Relaxed structures: Hf2Ti4In3

One point defect at a time was put into Hf2Ti4In3: In-on-Ti antisite (next to 2 Hf, 4 In and 6 Ti); Hf-on-Ti antisite (next to 1 Hf, 6 In and 5 Ti). The perfect cell has 27 atoms. Its lattice was held, and the atoms relaxed.

A neutral In-on-Ti antisite (next to 2 Hf, 4 In and 6 Ti) in Hf2Ti4In3 (C2/m), 27-atom cell, relaxed in r2SCAN:
27
Lattice="-2.847 0 7.3683 7.4656 4.8179 0.0036 -7.4656 4.8179 -0.0036" pbc="T T T"
Hf -2.487 1.618 0.004
Hf -2.483 4.818 0.003
Hf -2.487 8.018 0.004
Ti -0.312 1.671 2.418
Ti -0.286 4.818 2.439
Ti -0.312 7.964 2.418
Ti 2.072 3.316 2.468
In -5.384 4.818 2.502
Ti 2.072 6.32 2.468
In -2.9 3.177 2.554
In 4.588 4.818 2.554
In -2.9 6.459 2.554
In 0.11 3.209 4.819
In -7.458 4.818 4.839
In 0.11 6.426 4.819
Ti -2.563 1.625 4.936
Ti -4.916 3.203 4.936
Ti -2.552 4.818 4.947
Ti 2.567 4.818 4.884
Ti -4.916 6.432 4.936
Ti -2.563 8.01 4.936
Hf -0.368 1.61 7.349
In 4.56 4.818 7.305
Hf -0.368 8.026 7.349
In -2.847 3.213 7.367
Hf -0.371 4.818 7.353
In -2.847 6.422 7.367

A neutral In-on-Ti antisite (next to 2 Hf, 4 In and 6 Ti) in Hf2Ti4In3 (C2/m), 27-atom cell, relaxed in PBEsol:
27
Lattice="-2.8525 0 7.3177 7.417 4.7618 -0.0207 -7.417 4.7618 0.0207" pbc="T T T"
Hf -2.471 1.599 0.008
In 0.003 3.175 0.002
In 0.003 6.349 0.002
Hf -2.471 7.924 0.008
Ti -0.338 1.657 2.398
Ti 2.041 3.272 2.444
Ti -0.307 4.762 2.417
Ti 2.041 6.252 2.444
Ti -0.338 7.866 2.398
In -2.898 3.143 2.544
In -5.378 4.762 2.498
In 4.545 4.762 2.52
In -2.898 6.381 2.544
In 0.099 3.172 4.779
In -7.42 4.762 4.82
Ti 2.545 4.762 4.828
In 0.099 6.351 4.779
Ti -2.55 1.608 4.911
Ti -4.887 3.166 4.91
Ti -2.532 4.762 4.922
Ti -4.887 6.357 4.91
Ti -2.55 7.916 4.911
In 4.511 4.762 7.238
Hf -0.385 1.593 7.287
Hf -5.317 4.762 7.324
Hf -0.39 4.762 7.299
Hf -0.385 7.931 7.287

A neutral Hf-on-Ti antisite (next to 1 Hf, 6 In and 5 Ti) in Hf2Ti4In3 (C2/m), 27-atom cell, relaxed in r2SCAN:
27
Lattice="-2.847 0 7.3683 7.4656 4.8179 0.0036 -7.4656 4.8179 -0.0036" pbc="T T T"
In 0.006 3.18 0.05
In -7.452 4.818 0.011
In 0.006 6.456 0.05
Ti -0.291 1.592 2.444
Ti -0.291 4.818 2.433
Ti -0.291 8.044 2.444
In -2.954 3.178 2.512
Ti 2.058 3.213 2.458
Ti -5.39 4.818 2.462
Ti 2.058 6.423 2.458
In -2.954 6.457 2.512
In 4.518 4.818 2.552
In 0.109 3.207 4.816
In -7.367 4.818 4.816
In 0.109 6.429 4.816
Ti -2.572 1.597 4.944
Ti -4.936 3.177 4.899
Hf -2.544 4.818 4.938
Ti 2.554 4.818 4.9
Ti -4.936 6.459 4.899
Ti -2.572 8.039 4.944
Hf -0.358 1.605 7.355
Hf 2.144 3.226 7.368
Hf -5.309 4.818 7.36
Hf -0.372 4.818 7.364
Hf 2.144 6.41 7.368
Hf -0.358 8.031 7.355

A neutral Hf-on-Ti antisite (next to 1 Hf, 6 In and 5 Ti) in Hf2Ti4In3 (C2/m), 27-atom cell, relaxed in PBEsol:
27
Lattice="-2.8525 0 7.3177 7.417 4.7618 -0.0207 -7.417 4.7618 0.0207" pbc="T T T"
In 0.005 3.141 0.05
In -7.404 4.762 0.036
In 0.005 6.382 0.05
Ti -0.32 1.573 2.424
Ti 2.018 3.181 2.439
Ti -0.325 4.762 2.412
Ti 2.018 6.342 2.439
Ti -0.32 7.95 2.424
In -2.955 3.14 2.496
Ti -5.38 4.762 2.471
In 4.472 4.762 2.515
In -2.955 6.384 2.496
In 0.103 3.168 4.778
In -7.321 4.762 4.805
Ti 2.539 4.762 4.847
In 0.103 6.356 4.778
Ti -2.544 1.58 4.915
Ti -4.901 3.133 4.867
Hf -2.524 4.762 4.907
Ti -4.901 6.39 4.867
Ti -2.544 7.944 4.915
Hf -7.794 3.177 7.325
Hf 2.104 3.19 7.294
Hf -5.299 4.762 7.308
Hf -0.393 4.762 7.31
Hf -7.794 6.347 7.325
Hf 2.104 6.334 7.294
